Relaxed structures: Rh7Ag

In Rh7Ag, every Rh atom was replaced by Co, Ir or Pt. Each began in the structure of Rh7Ag, and the atoms and the lattice relaxed within its symmetry.

Rh7Ag (Fm-3m), relaxed in BEEF-vdW (VASP):
{"group": "Fm-3m", "cell": {"a": 7.78}, "sites": [["Ag", "4b", 0, 0, 0.5], ["Rh", "4a", 0, 0, 0], ["Rh", "24d", 0, 0.25, 0.25]]}

Co7Ag (Fm-3m), spin-polarized, relaxed in PBEsol (our DFT code):
{"group": "Fm-3m", "cell": {"a": 7.107}, "sites": [["Ag", "4b", 0, 0, 0.5], ["Co", "4a", 0, 0, 0], ["Co", "24d", 0, 0.25, 0.25]]}

Co7Ag (Fm-3m), spin-polarized, relaxed in BEEF-vdW (VASP):
{"group": "Fm-3m", "cell": {"a": 7.259}, "sites": [["Ag", "4b", 0, 0, 0.5], ["Co", "4a", 0, 0, 0], ["Co", "24d", 0, 0.25, 0.25]]}

Co7Ag (Fm-3m), spin-polarized, relaxed in r2SCAN+rVV10 (our DFT code):
{"group": "Fm-3m", "cell": {"a": 7.171}, "sites": [["Ag", "4b", 0, 0, 0.5], ["Co", "4a", 0, 0, 0], ["Co", "24d", 0, 0.25, 0.25]]}

Co7Ag (Fm-3m), spin-polarized, relaxed in HSE06 (our DFT code):
{"group": "Fm-3m", "cell": {"a": 7.421}, "sites": [["Ag", "4b", 0, 0, 0.5], ["Co", "4a", 0, 0, 0], ["Co", "24d", 0, 0.25, 0.25]]}

Ir7Ag (Fm-3m), relaxed in PBEsol (our DFT code):
{"group": "Fm-3m", "cell": {"a": 7.707}, "sites": [["Ag", "4b", 0, 0, 0.5], ["Ir", "4a", 0, 0, 0], ["Ir", "24d", 0, 0.25, 0.25]]}

Ir7Ag (Fm-3m), relaxed in BEEF-vdW (VASP):
{"group": "Fm-3m", "cell": {"a": 7.826}, "sites": [["Ag", "4b", 0, 0, 0.5], ["Ir", "4a", 0, 0, 0], ["Ir", "24d", 0, 0.25, 0.25]]}

Ir7Ag (Fm-3m), relaxed in r2SCAN+rVV10 (our DFT code):
{"group": "Fm-3m", "cell": {"a": 7.716}, "sites": [["Ag", "4b", 0, 0, 0.5], ["Ir", "4a", 0, 0, 0], ["Ir", "24d", 0, 0.25, 0.25]]}

Ir7Ag (Fm-3m), relaxed in HSE06 (our DFT code):
{"group": "Fm-3m", "cell": {"a": 7.708}, "sites": [["Ag", "4b", 0, 0, 0.5], ["Ir", "4a", 0, 0, 0], ["Ir", "24d", 0, 0.25, 0.25]]}

Pt7Ag (Fm-3m), relaxed in r2SCAN (our DFT code):
{"group": "Fm-3m", "cell": {"a": 7.902}, "sites": [["Ag", "4b", 0, 0, 0.5], ["Pt", "4a", 0, 0, 0], ["Pt", "24d", 0, 0.25, 0.25]]}

Pt7Ag (Fm-3m), relaxed in BEEF-vdW (VASP):
{"group": "Fm-3m", "cell": {"a": 8.019}, "sites": [["Ag", "4b", 0, 0, 0.5], ["Pt", "4a", 0, 0, 0], ["Pt", "24d", 0, 0.25, 0.25]]}

Pt7Ag (Fm-3m), relaxed in r2SCAN+rVV10 (our DFT code):
{"group": "Fm-3m", "cell": {"a": 7.87}, "sites": [["Ag", "4b", 0, 0, 0.5], ["Pt", "4a", 0, 0, 0], ["Pt", "24d", 0, 0.25, 0.25]]}

Pt7Ag (Fm-3m), relaxed in HSE06 (our DFT code):
{"group": "Fm-3m", "cell": {"a": 7.88}, "sites": [["Ag", "4b", 0, 0, 0.5], ["Pt", "4a", 0, 0, 0], ["Pt", "24d", 0, 0.25, 0.25]]}

Co7Ag (Fm-3m), held on the lattice of Rh7Ag, spin-polarized, relaxed in r2SCAN (our DFT code):
{"group": "Fm-3m", "cell": {"a": 7.67}, "sites": [["Ag", "4b", 0, 0, 0.5], ["Co", "4a", 0, 0, 0], ["Co", "24d", 0, 0.25, 0.25]]}

Co7Ag (Fm-3m), held on the lattice of Rh7Ag, spin-polarized, relaxed in PBEsol (our DFT code):
{"group": "Fm-3m", "cell": {"a": 7.625}, "sites": [["Ag", "4b", 0, 0, 0.5], ["Co", "4a", 0, 0, 0], ["Co", "24d", 0, 0.25, 0.25]]}

Co7Ag (Fm-3m), held on the lattice of Rh7Ag, spin-polarized, relaxed in BEEF-vdW (VASP):
{"group": "Fm-3m", "cell": {"a": 7.78}, "sites": [["Ag", "4b", 0, 0, 0.5], ["Co", "4a", 0, 0, 0], ["Co", "24d", 0, 0.25, 0.25]]}

Co7Ag (Fm-3m), held on the lattice of Rh7Ag, spin-polarized, relaxed in r2SCAN+rVV10 (our DFT code):
{"group": "Fm-3m", "cell": {"a": 7.643}, "sites": [["Ag", "4b", 0, 0, 0.5], ["Co", "4a", 0, 0, 0], ["Co", "24d", 0, 0.25, 0.25]]}

Co7Ag (Fm-3m), held on the lattice of Rh7Ag, spin-polarized, relaxed in HSE06 (our DFT code):
{"group": "Fm-3m", "cell": {"a": 7.637}, "sites": [["Ag", "4b", 0, 0, 0.5], ["Co", "4a", 0, 0, 0], ["Co", "24d", 0, 0.25, 0.25]]}
